Relaxed structures: Au2CuSn3

One point defect at a time was put into Au2CuSn3: Cu vacancy; Cu-on-Au antisite (next to 2 Cu and 6 Sn); Sn interstitial. The perfect cell has 36 atoms. Its lattice was held, and the atoms relaxed.

Au2CuSn3 (P312), relaxed in r2SCAN:
{"group": "P312", "cell": {"a": 7.446, "c": 5.4}, "sites": [["Au", "1a", 0, 0, 0], ["Au", "1b", 0, 0, 0.5], ["Au", "1d", "1/3", "2/3", 0.5], ["Au", "1e", "2/3", "1/3", 0], ["Cu", "1c", "1/3", "2/3", 0], ["Cu", "1f", "2/3", "1/3", 0.5], ["Sn", "6l", 0.3421, 0.0001, 0.7498]]}

Au2CuSn3 (P312), relaxed in PBEsol:
{"group": "P312", "cell": {"a": 7.406, "c": 5.358}, "sites": [["Au", "1a", 0, 0, 0], ["Au", "1b", 0, 0, 0.5], ["Au", "1d", "1/3", "2/3", 0.5], ["Au", "1e", "2/3", "1/3", 0], ["Cu", "1c", "1/3", "2/3", 0], ["Cu", "1f", "2/3", "1/3", 0.5], ["Sn", "6l", 0.3418, 0, 0.7499]]}

A neutral Cu vacancy in Au2CuSn3 (P312), 36-atom cell, relaxed in r2SCAN:
{"group": "R32", "cell": {"a": 12.897, "c": 16.2}, "sites": [["Au", "3a", 0, 0, 0], ["Au", "6c", 0, 0, 0.3373], ["Au", "9d", 0, 0.6715, 0], ["Au", "9e", 0, 0.3287, 0.5], ["Au", "9e", 0, 0.6714, 0.5], ["Cu", "6c", 0, 0, 0.1671], ["Cu", "9d", 0, 0.3307, 0], ["Sn", "18f", 0.1048, 0.2204, 0.915], ["Sn", "18f", 0.1052, 0.2187, 0.5865], ["Sn", "18f", 0.1052, 0.2193, 0.2521]]}

A neutral Cu vacancy in Au2CuSn3 (P312), 36-atom cell, relaxed in PBEsol:
{"group": "R32", "cell": {"a": 12.828, "c": 16.075}, "sites": [["Au", "3a", 0, 0, 0], ["Au", "6c", 0, 0, 0.3366], ["Au", "9d", 0, 0.6714, 0], ["Au", "9e", 0, 0.3289, 0.5], ["Au", "9e", 0, 0.6702, 0.5], ["Cu", "6c", 0, 0, 0.167], ["Cu", "9d", 0, 0.3312, 0], ["Sn", "18f", 0.1047, 0.2202, 0.9151], ["Sn", "18f", 0.1052, 0.2175, 0.5851], ["Sn", "18f", 0.1057, 0.2195, 0.2518]]}

A neutral Cu-on-Au antisite (next to 2 Cu and 6 Sn) in Au2CuSn3 (P312), 36-atom cell, relaxed in r2SCAN:
{"group": "R32", "cell": {"a": 12.897, "c": 16.2}, "sites": [["Au", "6c", 0, 0, 0.1685], ["Au", "9d", 0, 0.3366, 0], ["Au", "9d", 0, 0.6617, 0], ["Au", "9e", 0, 0.669, 0.5], ["Cu", "3a", 0, 0, 0], ["Cu", "3b", 0, 0, 0.5], ["Cu", "6c", 0, 0, 0.3379], ["Cu", "9e", 0, 0.3349, 0.5], ["Sn", "18f", 0.0995, 0.2122, 0.4207], ["Sn", "18f", 0.1051, 0.2187, 0.0822], ["Sn", "18f", 0.106, 0.2194, 0.7497]]}

A neutral Cu-on-Au antisite (next to 2 Cu and 6 Sn) in Au2CuSn3 (P312), 36-atom cell, relaxed in PBEsol:
{"group": "R32", "cell": {"a": 12.828, "c": 16.075}, "sites": [["Au", "6c", 0, 0, 0.168], ["Au", "9d", 0, 0.3367, 0], ["Au", "9d", 0, 0.6612, 0], ["Au", "9e", 0, 0.6687, 0.5], ["Cu", "3a", 0, 0, 0], ["Cu", "3b", 0, 0, 0.5], ["Cu", "6c", 0, 0, 0.3375], ["Cu", "9e", 0, 0.3345, 0.5], ["Sn", "18f", 0.1, 0.2122, 0.4206], ["Sn", "18f", 0.1058, 0.2193, 0.0821], ["Sn", "18f", 0.1061, 0.2194, 0.7498]]}

A neutral Sn interstitial in Au2CuSn3 (P312), 36-atom cell, relaxed in r2SCAN:
37
Lattice="3.7231 -6.4486 -5.4002 -7.4462 0 -5.4002 3.7231 6.4486 -5.4002" pbc="T T T"
Au 0.259 0.101 -14.821
Au -0.004 0.122 -12.098
Sn 2.527 0.084 -10.881
Sn -1.232 -2.176 -10.818
Sn -1.07 2.288 -10.579
Au 3.782 2.195 -9.524
Au 0.011 -4.287 -9.442
Cu -3.586 -2.149 -9.416
Cu 3.603 -2.089 -9.375
Au 0.007 -0.127 -9.394
Cu 0.004 4.52 -9.432
Au -3.721 2.198 -9.319
Sn 1.118 2.392 -8.273
Sn 5.145 -0.113 -8.225
Cu 2.513 0.054 -8.068
Sn -2.395 -4.166 -8.045
Sn 1.214 -2.29 -7.955
Sn -2.47 0.067 -8.023
Sn -2.431 4.303 -8.036
Cu 0.007 -4.291 -6.751
Au -3.68 -2.106 -6.724
Au 3.746 -2.083 -6.698
Au 0.107 0.176 -6.707
Cu -3.687 2.228 -6.69
Sn 3.785 2.248 -6.71
Au 0.018 4.36 -6.681
Sn -4.837 0.08 -5.487
Sn 2.53 -4.239 -5.372
Sn -1.212 -2.113 -5.399
Sn -1.265 2.288 -5.365
Sn 2.353 4.43 -5.176
Sn 2.53 -0.086 -5.136
Au -0.085 0.11 -4.015
Sn 1.414 -2.026 -2.84
Sn -2.528 0.057 -2.633
Sn 1.246 2.239 -2.639
Au 0.004 -0.051 -1.313

A neutral Sn interstitial in Au2CuSn3 (P312), 36-atom cell, relaxed in PBEsol:
37
Lattice="3.7032 -6.4141 -5.3584 -7.4064 0 -5.3584 3.7032 6.4141 -5.3584" pbc="T T T"
Au 0.263 0.104 -14.707
Au -0.009 0.122 -12.006
Sn 2.513 0.079 -10.796
Sn -1.224 -2.164 -10.736
Sn -1.069 2.273 -10.496
Au 0.007 -4.268 -9.369
Au 3.76 2.18 -9.445
Cu -0.004 4.505 -9.359
Cu -3.561 -2.14 -9.343
Cu 3.575 -2.073 -9.305
Au 0.023 -0.124 -9.323
Au -3.699 2.185 -9.247
Sn 5.12 -0.107 -8.169
Sn 1.112 2.381 -8.216
Sn -2.38 -4.144 -7.975
Sn -2.446 0.062 -7.962
Cu 2.501 0.056 -7.998
Sn -2.419 4.284 -7.971
Sn 1.204 -2.281 -7.89
Cu 0.007 -4.272 -6.694
Au -3.666 -2.098 -6.672
Au 0.116 0.175 -6.654
Sn 3.76 2.234 -6.658
Au 3.724 -2.06 -6.647
Cu -3.664 2.218 -6.641
Au 0.023 4.334 -6.631
Sn -4.813 0.084 -5.459
Sn -1.207 -2.098 -5.357
Sn 2.521 -4.219 -5.334
Sn -1.261 2.274 -5.327
Sn 2.514 -0.084 -5.089
Sn 2.342 4.402 -5.13
Au -0.088 0.114 -3.982
Sn 1.404 -2.019 -2.823
Sn -2.514 0.059 -2.608
Sn 1.235 2.228 -2.615
Au 0.003 -0.063 -1.302
